Relaxed structures: CdF2

A second layer was laid on a sheet of CdF2, in different stackings. The atoms and the in-plane lattice relaxed, and the threefold axis kept the layers from sliding.

A sheet of CdF2, relaxed in PBE+D3(BJ) (VASP):
3
Lattice="0 3.5424 0 -3.0678 -1.7712 0 0 0 15.3432" pbc="T T F"
F -2.045 0 6.661
Cd 0 0 7.672
F -1.023 1.771 8.682

A sheet of CdF2, two layers, parallel, F over F, relaxed in PBE+D3(BJ) (VASP):
6
Lattice="0 3.5411 0 -3.0667 -1.7706 0 0 0 20.683" pbc="T T F"
F -1.022 1.771 6.808
Cd -2.044 0 7.819
F 0 0 8.825
F 0 0 11.858
Cd -1.022 1.771 12.864
F -2.044 0 13.875

A sheet of CdF2, two layers, parallel, F over a deeper F, relaxed in PBE+D3(BJ) (VASP):
6
Lattice="0 3.5444 0 -3.0696 -1.7722 0 0 0 19.983" pbc="T T F"
F -1.023 1.772 6.836
Cd -2.046 0 7.846
F 0 0 8.848
F -1.023 1.772 11.135
Cd -2.046 0 12.137
F 0 0 13.147

A sheet of CdF2, two layers, turned 180°, F over Cd, relaxed in PBE+D3(BJ) (VASP):
6
Lattice="0 3.5787 0 -3.0992 -1.7893 0 0 0 19.983" pbc="T T F"
F -1.033 1.789 7.078
Cd -2.066 0 8.065
F 0 0 9.027
F -2.066 0 10.953
Cd -1.033 1.789 11.919
F 0 0 12.908

A sheet of CdF2, two layers, turned 180°, F over F, relaxed in PBE+D3(BJ) (VASP):
6
Lattice="0 3.5402 0 -3.0659 -1.7701 0 0 0 20.683" pbc="T T F"
F -1.022 1.77 6.799
Cd -2.044 0 7.81
F 0 0 8.818
F 0 0 11.865
Cd -2.044 0 12.873
F -1.022 1.77 13.884
